Relaxed structures: CoCu5Al

Films of CoCu5Al with (11-20) faces were cut to different thicknesses. Each has the bulk's composition, and bare surfaces. The in-plane lattice was held at the bulk's, and all atoms relaxed.

CoCu5Al (R3m), spin-polarized, relaxed in r2SCAN:
{"group": "R3m", "cell": {"a": 2.575, "c": 43.465}, "sites": [["Al", "3a", 0, 0, 0.2856], ["Co", "3a", 0, 0, 0.4288], ["Cu", "3a", 0, 0, 0.0007], ["Cu", "3a", 0, 0, 0.1429], ["Cu", "3a", 0, 0, 0.5705], ["Cu", "3a", 0, 0, 0.7148], ["Cu", "3a", 0, 0, 0.8566]]}

CoCu5Al (R3m), spin-polarized, relaxed in PBEsol:
{"group": "R3m", "cell": {"a": 2.564, "c": 43.096}, "sites": [["Al", "3a", 0, 0, 0.7142], ["Co", "3a", 0, 0, 0.5711], ["Cu", "3a", 0, 0, 0.1439], ["Cu", "3a", 0, 0, 0.2844], ["Cu", "3a", 0, 0, 0.4298], ["Cu", "3a", 0, 0, 0.8578], ["Cu", "3a", 0, 0, 0.9987]]}

The (11-20) surface of CoCu5Al (R3m), 3.8 Å film, spin-polarized, relaxed in r2SCAN:
21
Lattice="14.5651 0.0064 0 -0.4572 4.4365 0 0 0 15.5643" pbc="T T F"
Al 1.992 0.964 6.237
Cu -0.174 2.237 6.543
Cu 3.71 4.138 6.538
Cu 8.149 1.532 6.598
Cu 5.908 2.781 6.596
Cu 12.138 3.565 6.604
Co 10.37 0.332 6.727
Cu 0.06 0.051 7.782
Cu 6.157 0.565 7.782
Cu 12.408 1.374 7.782
Cu 3.915 1.873 7.782
Co 10.143 2.546 7.782
Al 1.769 3.188 7.782
Cu 7.875 3.728 7.782
Co 10.37 0.332 8.837
Cu 8.149 1.532 8.966
Cu -0.174 2.237 9.021
Cu 5.908 2.781 8.968
Cu 12.138 3.565 8.96
Cu 3.71 4.138 9.026
Al 1.992 0.964 9.327

The (11-20) surface of CoCu5Al (R3m), 3.8 Å film, spin-polarized, relaxed in PBEsol:
21
Lattice="14.4413 -0.0002 0 -0.4553 4.418 0 0 0 15.5643" pbc="T T F"
Al 1.967 0.956 6.218
Cu -0.192 2.226 6.544
Cu 3.688 4.12 6.543
Cu 8.109 1.532 6.595
Cu 5.87 2.774 6.595
Cu 12.006 3.534 6.602
Co 10.284 0.322 6.731
Cu 0.04 0.044 7.782
Cu 6.127 0.574 7.782
Cu 12.284 1.358 7.782
Cu 3.885 1.863 7.782
Co 10.05 2.527 7.782
Al 1.747 3.172 7.782
Cu 7.825 3.713 7.782
Co 10.284 0.322 8.833
Cu 8.109 1.532 8.97
Cu -0.192 2.226 9.02
Cu 5.87 2.774 8.969
Cu 12.006 3.534 8.962
Cu 3.688 4.12 9.022
Al 1.967 0.956 9.346

The (11-20) surface of CoCu5Al (R3m), 5.1 Å film, spin-polarized, relaxed in r2SCAN:
28
Lattice="14.5651 0.0064 0 -0.4572 4.4365 0 0 0 16.8464" pbc="T T F"
Al 1.992 0.959 6.298
Cu -0.219 2.18 6.602
Cu 5.929 2.831 6.647
Cu 3.742 4.178 6.603
Cu 8.152 1.566 6.665
Cu 12.117 3.486 6.653
Co 10.4 0.35 6.766
Al 1.757 3.176 7.646
Cu 6.158 0.617 7.749
Cu 12.401 1.298 7.748
Cu 3.926 1.926 7.685
Cu 7.9 3.78 7.706
Cu -0.415 4.43 7.673
Co 10.121 2.535 7.784
Co 10.35 0.317 9.063
Cu 8.129 1.561 9.141
Cu 5.93 2.835 9.097
Cu 12.173 3.517 9.098
Al 1.986 0.958 9.201
Cu -0.187 2.211 9.173
Cu 3.698 4.144 9.161
Co 10.171 2.568 10.08
Cu 6.158 0.613 10.2
Cu 12.346 1.268 10.193
Cu 3.97 1.96 10.243
Cu 7.923 3.784 10.181
Cu -0.448 4.399 10.245
Al 1.763 3.178 10.549

The (11-20) surface of CoCu5Al (R3m), 5.1 Å film, spin-polarized, relaxed in PBEsol:
28
Lattice="14.4413 -0.0002 0 -0.4553 4.418 0 0 0 16.8464" pbc="T T F"
Al 1.968 0.959 6.271
Cu -0.227 2.199 6.595
Cu 5.888 2.795 6.641
Cu 3.716 4.142 6.592
Cu 8.1 1.527 6.658
Cu 11.998 3.515 6.653
Co 10.29 0.329 6.836
Al 1.744 3.169 7.649
Cu 0.037 0.017 7.687
Cu 6.113 0.588 7.75
Cu 3.897 1.901 7.686
Cu 7.843 3.718 7.731
Cu 12.276 1.336 7.752
Co 10.047 2.524 7.762
Co 10.274 0.315 9.085
Cu 8.07 1.509 9.116
Cu 5.886 2.797 9.097
Cu 12.048 3.545 9.094
Al 1.972 0.96 9.197
Cu -0.19 2.226 9.159
Cu 3.669 4.11 9.16
Co 10.062 2.538 10.01
Cu 6.115 0.586 10.205
Cu 12.225 1.306 10.193
Cu 7.872 3.736 10.189
Cu 3.943 1.933 10.255
Cu -0.455 4.408 10.252
Al 1.74 3.168 10.576

The (11-20) surface of CoCu5Al (R3m), 6.4 Å film, spin-polarized, relaxed in r2SCAN:
35
Lattice="14.5651 0.0064 0 -0.4572 4.4365 0 0 0 18.1285" pbc="T T F"
Al 1.988 0.953 6.194
Cu 14.328 2.171 6.556
Cu 3.753 4.184 6.553
Cu 8.154 1.581 6.651
Cu 5.946 2.842 6.651
Cu 12.107 3.49 6.658
Co 10.391 0.349 6.784
Al 1.761 3.173 7.571
Cu 3.935 1.912 7.702
Cu -0.419 4.433 7.699
Cu 6.161 0.617 7.774
Cu 12.387 1.307 7.789
Co 10.126 2.54 7.835
Cu 7.905 3.781 7.774
Co 10.379 0.305 9.064
Al 1.985 0.953 9.064
Cu 8.13 1.553 9.064
Cu -0.188 2.224 9.064
Cu 5.908 2.821 9.064
Cu 12.174 3.53 9.064
Cu 3.714 4.133 9.064
Cu 12.387 1.307 10.34
Co 10.126 2.54 10.294
Cu 6.161 0.617 10.355
Cu 3.935 1.912 10.426
Cu 7.905 3.781 10.354
Cu -0.419 4.433 10.43
Al 1.761 3.173 10.558
Co 10.391 0.349 11.345
Cu 8.154 1.581 11.477
Cu 5.946 2.842 11.477
Cu 12.107 3.49 11.471
Cu 14.328 2.171 11.573
Cu 3.753 4.184 11.575
Al 1.988 0.953 11.934

The (11-20) surface of CoCu5Al (R3m), 6.4 Å film, spin-polarized, relaxed in PBEsol:
35
Lattice="14.4413 -0.0002 0 -0.4553 4.418 0 0 0 18.1285" pbc="T T F"
Al 1.964 0.953 6.169
Cu 14.188 2.178 6.552
Cu 5.906 2.805 6.644
Cu 3.733 4.158 6.553
Cu 8.122 1.554 6.653
Cu 11.974 3.498 6.654
Co 10.275 0.32 6.837
Al 1.741 3.164 7.561
Cu 0.022 0.013 7.702
Cu 3.904 1.897 7.707
Cu 6.131 0.597 7.776
Cu 12.264 1.32 7.783
Cu 7.842 3.731 7.788
Co 10.056 2.528 7.853
Co 10.289 0.318 9.064
Al 1.964 0.954 9.064
Cu 8.092 1.52 9.064
Cu -0.2 2.232 9.064
Cu 5.867 2.787 9.064
Cu 12.043 3.538 9.064
Cu 3.689 4.111 9.064
Cu 12.264 1.32 10.345
Co 10.056 2.528 10.276
Cu 7.842 3.731 10.341
Cu 0.022 0.013 10.426
Cu 6.131 0.597 10.352
Cu 3.904 1.897 10.422
Al 1.741 3.164 10.568
Co 10.275 0.32 11.292
Cu 8.122 1.554 11.475
Cu 5.906 2.805 11.484
Cu 11.974 3.498 11.475
Cu 14.188 2.178 11.577
Cu 3.733 4.158 11.576
Al 1.964 0.953 11.96
